Relaxed structures: In6NP4As

Hydrostatic pressure was applied to In6NP4As. The atoms and the lattice relaxed at each pressure.

In6NP4As (P3m1), relaxed in optPBE-vdW (VASP):
{"group": "P3m1", "cell": {"a": 4.157, "c": 20.426}, "sites": [["As", "1b", "1/3", "2/3", 0.7785], ["In", "1a", 0, 0, 0.0004], ["In", "1a", 0, 0, 0.5129], ["In", "1b", "1/3", "2/3", 0.1712], ["In", "1b", "1/3", "2/3", 0.6468], ["In", "1c", "2/3", "1/3", 0.342], ["In", "1c", "2/3", "1/3", 0.8296], ["N", "1a", 0, 0, 0.6208], ["P", "1a", 0, 0, 0.1266], ["P", "1b", "1/3", "2/3", 0.2975], ["P", "1c", "2/3", "1/3", 0.4681], ["P", "1c", "2/3", "1/3", 0.9557]]}

In6NP4As (P3m1), relaxed in r2SCAN+D4 (our DFT code):
{"group": "P3m1", "cell": {"a": 4.084, "c": 20.088}, "sites": [["As", "1b", "1/3", "2/3", 0.7779], ["In", "1a", 0, 0, 0.5137], ["In", "1a", 0, 0, 0.9999], ["In", "1b", "1/3", "2/3", 0.1712], ["In", "1b", "1/3", "2/3", 0.647], ["In", "1c", "2/3", "1/3", 0.3424], ["In", "1c", "2/3", "1/3", 0.8288], ["N", "1a", 0, 0, 0.6217], ["P", "1a", 0, 0, 0.1263], ["P", "1b", "1/3", "2/3", 0.2975], ["P", "1c", "2/3", "1/3", 0.4686], ["P", "1c", "2/3", "1/3", 0.955]]}

In6NP4As (P3m1), relaxed in r2SCAN50 (our DFT code):
{"group": "P3m1", "cell": {"a": 4.054, "c": 19.845}, "sites": [["As", "1b", "1/3", "2/3", 0.7786], ["In", "1a", 0, 0, 0.5139], ["In", "1a", 0, 0, 0.9989], ["In", "1b", "1/3", "2/3", 0.1706], ["In", "1b", "1/3", "2/3", 0.649], ["In", "1c", "2/3", "1/3", 0.3422], ["In", "1c", "2/3", "1/3", 0.8276], ["N", "1a", 0, 0, 0.6219], ["P", "1a", 0, 0, 0.1259], ["P", "1b", "1/3", "2/3", 0.2977], ["P", "1c", "2/3", "1/3", 0.4693], ["P", "1c", "2/3", "1/3", 0.9543]]}

In6NP4As (P3m1), at 0.5 GPa, relaxed in r2SCAN (our DFT code):
{"group": "P3m1", "cell": {"a": 4.088, "c": 20.106}, "sites": [["As", "1b", "1/3", "2/3", 0.778], ["In", "1a", 0, 0, 0.5137], ["In", "1a", 0, 0, 0.9999], ["In", "1b", "1/3", "2/3", 0.1712], ["In", "1b", "1/3", "2/3", 0.647], ["In", "1c", "2/3", "1/3", 0.3424], ["In", "1c", "2/3", "1/3", 0.8288], ["N", "1a", 0, 0, 0.6217], ["P", "1a", 0, 0, 0.1263], ["P", "1b", "1/3", "2/3", 0.2975], ["P", "1c", "2/3", "1/3", 0.4686], ["P", "1c", "2/3", "1/3", 0.955]]}

In6NP4As (P3m1), at 0.5 GPa, relaxed in PBEsol (our DFT code):
{"group": "P3m1", "cell": {"a": 4.069, "c": 20.028}, "sites": [["As", "1b", "1/3", "2/3", 0.7778], ["In", "1a", 0, 0, 0.0001], ["In", "1a", 0, 0, 0.5136], ["In", "1b", "1/3", "2/3", 0.1713], ["In", "1b", "1/3", "2/3", 0.6466], ["In", "1c", "2/3", "1/3", 0.3424], ["In", "1c", "2/3", "1/3", 0.8291], ["N", "1a", 0, 0, 0.6218], ["P", "1a", 0, 0, 0.1263], ["P", "1b", "1/3", "2/3", 0.2975], ["P", "1c", "2/3", "1/3", 0.4685], ["P", "1c", "2/3", "1/3", 0.9551]]}

In6NP4As (P3m1), at 0.5 GPa, relaxed in optPBE-vdW (VASP):
{"group": "P3m1", "cell": {"a": 4.145, "c": 20.374}, "sites": [["As", "1b", "1/3", "2/3", 0.7783], ["In", "1a", 0, 0, 0.0004], ["In", "1a", 0, 0, 0.5129], ["In", "1b", "1/3", "2/3", 0.1713], ["In", "1b", "1/3", "2/3", 0.6467], ["In", "1c", "2/3", "1/3", 0.3421], ["In", "1c", "2/3", "1/3", 0.8295], ["N", "1a", 0, 0, 0.621], ["P", "1a", 0, 0, 0.1266], ["P", "1b", "1/3", "2/3", 0.2974], ["P", "1c", "2/3", "1/3", 0.4682], ["P", "1c", "2/3", "1/3", 0.9556]]}

In6NP4As (P3m1), at 0.5 GPa, relaxed in r2SCAN+D4 (our DFT code):
{"group": "P3m1", "cell": {"a": 4.074, "c": 20.048}, "sites": [["As", "1b", "1/3", "2/3", 0.7778], ["In", "1a", 0, 0, 0.5138], ["In", "1a", 0, 0, 0.9999], ["In", "1b", "1/3", "2/3", 0.1712], ["In", "1b", "1/3", "2/3", 0.6469], ["In", "1c", "2/3", "1/3", 0.3424], ["In", "1c", "2/3", "1/3", 0.8288], ["N", "1a", 0, 0, 0.6218], ["P", "1a", 0, 0, 0.1262], ["P", "1b", "1/3", "2/3", 0.2975], ["P", "1c", "2/3", "1/3", 0.4686], ["P", "1c", "2/3", "1/3", 0.9549]]}

In6NP4As (P3m1), at 0.5 GPa, relaxed in r2SCAN50 (our DFT code):
{"group": "P3m1", "cell": {"a": 4.045, "c": 19.811}, "sites": [["As", "1b", "1/3", "2/3", 0.7786], ["In", "1a", 0, 0, 0.5139], ["In", "1a", 0, 0, 0.9989], ["In", "1b", "1/3", "2/3", 0.1706], ["In", "1b", "1/3", "2/3", 0.649], ["In", "1c", "2/3", "1/3", 0.3422], ["In", "1c", "2/3", "1/3", 0.8276], ["N", "1a", 0, 0, 0.622], ["P", "1a", 0, 0, 0.1259], ["P", "1b", "1/3", "2/3", 0.2977], ["P", "1c", "2/3", "1/3", 0.4693], ["P", "1c", "2/3", "1/3", 0.9543]]}

In6NP4As (P3m1), at 1 GPa, relaxed in r2SCAN (our DFT code):
{"group": "P3m1", "cell": {"a": 4.078, "c": 20.066}, "sites": [["As", "1b", "1/3", "2/3", 0.7779], ["In", "1a", 0, 0, 0.5138], ["In", "1a", 0, 0, 0.9999], ["In", "1b", "1/3", "2/3", 0.1712], ["In", "1b", "1/3", "2/3", 0.647], ["In", "1c", "2/3", "1/3", 0.3424], ["In", "1c", "2/3", "1/3", 0.8288], ["N", "1a", 0, 0, 0.6218], ["P", "1a", 0, 0, 0.1262], ["P", "1b", "1/3", "2/3", 0.2975], ["P", "1c", "2/3", "1/3", 0.4686], ["P", "1c", "2/3", "1/3", 0.9549]]}

In6NP4As (P3m1), at 1 GPa, relaxed in PBEsol (our DFT code):
{"group": "P3m1", "cell": {"a": 4.059, "c": 19.987}, "sites": [["As", "1b", "1/3", "2/3", 0.7777], ["In", "1a", 0, 0, 0.0001], ["In", "1a", 0, 0, 0.5137], ["In", "1b", "1/3", "2/3", 0.1713], ["In", "1b", "1/3", "2/3", 0.6466], ["In", "1c", "2/3", "1/3", 0.3424], ["In", "1c", "2/3", "1/3", 0.8291], ["N", "1a", 0, 0, 0.622], ["P", "1a", 0, 0, 0.1263], ["P", "1b", "1/3", "2/3", 0.2974], ["P", "1c", "2/3", "1/3", 0.4685], ["P", "1c", "2/3", "1/3", 0.955]]}

In6NP4As (P3m1), at 1 GPa, relaxed in optPBE-vdW (VASP):
{"group": "P3m1", "cell": {"a": 4.133, "c": 20.325}, "sites": [["As", "1b", "1/3", "2/3", 0.7782], ["In", "1a", 0, 0, 0.0003], ["In", "1a", 0, 0, 0.513], ["In", "1b", "1/3", "2/3", 0.1713], ["In", "1b", "1/3", "2/3", 0.6467], ["In", "1c", "2/3", "1/3", 0.3421], ["In", "1c", "2/3", "1/3", 0.8295], ["N", "1a", 0, 0, 0.6212], ["P", "1a", 0, 0, 0.1265], ["P", "1b", "1/3", "2/3", 0.2974], ["P", "1c", "2/3", "1/3", 0.4682], ["P", "1c", "2/3", "1/3", 0.9556]]}

In6NP4As (P3m1), at 1 GPa, relaxed in r2SCAN+D4 (our DFT code):
{"group": "P3m1", "cell": {"a": 4.065, "c": 20.009}, "sites": [["As", "1b", "1/3", "2/3", 0.7777], ["In", "1a", 0, 0, 0.5138], ["In", "1a", 0, 0, 0.9999], ["In", "1b", "1/3", "2/3", 0.1712], ["In", "1b", "1/3", "2/3", 0.6469], ["In", "1c", "2/3", "1/3", 0.3425], ["In", "1c", "2/3", "1/3", 0.8288], ["N", "1a", 0, 0, 0.622], ["P", "1a", 0, 0, 0.1262], ["P", "1b", "1/3", "2/3", 0.2975], ["P", "1c", "2/3", "1/3", 0.4686], ["P", "1c", "2/3", "1/3", 0.9549]]}

In6NP4As (P3m1), at 1 GPa, relaxed in r2SCAN50 (our DFT code):
{"group": "P3m1", "cell": {"a": 4.037, "c": 19.778}, "sites": [["As", "1b", "1/3", "2/3", 0.7785], ["In", "1a", 0, 0, 0.5139], ["In", "1a", 0, 0, 0.9989], ["In", "1b", "1/3", "2/3", 0.1706], ["In", "1b", "1/3", "2/3", 0.6489], ["In", "1c", "2/3", "1/3", 0.3423], ["In", "1c", "2/3", "1/3", 0.8276], ["N", "1a", 0, 0, 0.6221], ["P", "1a", 0, 0, 0.1259], ["P", "1b", "1/3", "2/3", 0.2977], ["P", "1c", "2/3", "1/3", 0.4693], ["P", "1c", "2/3", "1/3", 0.9543]]}

In6NP4As (P3m1), at 2 GPa, relaxed in r2SCAN (our DFT code):
{"group": "P3m1", "cell": {"a": 4.06, "c": 19.989}, "sites": [["As", "1b", "1/3", "2/3", 0.7777], ["In", "1a", 0, 0, 0.5139], ["In", "1a", 0, 0, 0.9999], ["In", "1b", "1/3", "2/3", 0.1712], ["In", "1b", "1/3", "2/3", 0.6469], ["In", "1c", "2/3", "1/3", 0.3425], ["In", "1c", "2/3", "1/3", 0.8288], ["N", "1a", 0, 0, 0.6221], ["P", "1a", 0, 0, 0.1261], ["P", "1b", "1/3", "2/3", 0.2974], ["P", "1c", "2/3", "1/3", 0.4686], ["P", "1c", "2/3", "1/3", 0.9548]]}

In6NP4As (P3m1), at 2 GPa, relaxed in PBEsol (our DFT code):
{"group": "P3m1", "cell": {"a": 4.04, "c": 19.91}, "sites": [["As", "1b", "1/3", "2/3", 0.7775], ["In", "1a", 0, 0, 0.0001], ["In", "1a", 0, 0, 0.5138], ["In", "1b", "1/3", "2/3", 0.1713], ["In", "1b", "1/3", "2/3", 0.6465], ["In", "1c", "2/3", "1/3", 0.3425], ["In", "1c", "2/3", "1/3", 0.8291], ["N", "1a", 0, 0, 0.6223], ["P", "1a", 0, 0, 0.1262], ["P", "1b", "1/3", "2/3", 0.2974], ["P", "1c", "2/3", "1/3", 0.4685], ["P", "1c", "2/3", "1/3", 0.9549]]}

In6NP4As (P3m1), at 2 GPa, relaxed in optPBE-vdW (VASP):
{"group": "P3m1", "cell": {"a": 4.111, "c": 20.231}, "sites": [["As", "1b", "1/3", "2/3", 0.7779], ["In", "1a", 0, 0, 0.0003], ["In", "1a", 0, 0, 0.5132], ["In", "1b", "1/3", "2/3", 0.1713], ["In", "1b", "1/3", "2/3", 0.6466], ["In", "1c", "2/3", "1/3", 0.3422], ["In", "1c", "2/3", "1/3", 0.8295], ["N", "1a", 0, 0, 0.6215], ["P", "1a", 0, 0, 0.1265], ["P", "1b", "1/3", "2/3", 0.2974], ["P", "1c", "2/3", "1/3", 0.4682], ["P", "1c", "2/3", "1/3", 0.9555]]}

In6NP4As (P3m1), at 2 GPa, relaxed in r2SCAN+D4 (our DFT code):
{"group": "P3m1", "cell": {"a": 4.047, "c": 19.935}, "sites": [["As", "1b", "1/3", "2/3", 0.7775], ["In", "1a", 0, 0, 0.5139], ["In", "1a", 0, 0, 0.9999], ["In", "1b", "1/3", "2/3", 0.1713], ["In", "1b", "1/3", "2/3", 0.6468], ["In", "1c", "2/3", "1/3", 0.3425], ["In", "1c", "2/3", "1/3", 0.8288], ["N", "1a", 0, 0, 0.6223], ["P", "1a", 0, 0, 0.1261], ["P", "1b", "1/3", "2/3", 0.2974], ["P", "1c", "2/3", "1/3", 0.4686], ["P", "1c", "2/3", "1/3", 0.9548]]}

In6NP4As (P3m1), at 2 GPa, relaxed in r2SCAN50 (our DFT code):
{"group": "P3m1", "cell": {"a": 4.022, "c": 19.714}, "sites": [["As", "1b", "1/3", "2/3", 0.7784], ["In", "1a", 0, 0, 0.514], ["In", "1a", 0, 0, 0.9989], ["In", "1b", "1/3", "2/3", 0.1706], ["In", "1b", "1/3", "2/3", 0.6489], ["In", "1c", "2/3", "1/3", 0.3423], ["In", "1c", "2/3", "1/3", 0.8277], ["N", "1a", 0, 0, 0.6223], ["P", "1a", 0, 0, 0.1258], ["P", "1b", "1/3", "2/3", 0.2976], ["P", "1c", "2/3", "1/3", 0.4693], ["P", "1c", "2/3", "1/3", 0.9542]]}

In6NP4As (P3m1), at 2 GPa, relaxed in HSE06 (VASP):
{"group": "P3m1", "cell": {"a": 4.054, "c": 19.978}, "sites": [["As", "1b", "1/3", "2/3", 0.7778], ["In", "1a", 0, 0, 0.5137], ["In", "1a", 0, 0, 0], ["In", "1b", "1/3", "2/3", 0.1712], ["In", "1b", "1/3", "2/3", 0.6469], ["In", "1c", "2/3", "1/3", 0.3424], ["In", "1c", "2/3", "1/3", 0.829], ["N", "1a", 0, 0, 0.6217], ["P", "1a", 0, 0, 0.1262], ["P", "1b", "1/3", "2/3", 0.2974], ["P", "1c", "2/3", "1/3", 0.4686], ["P", "1c", "2/3", "1/3", 0.955]]}
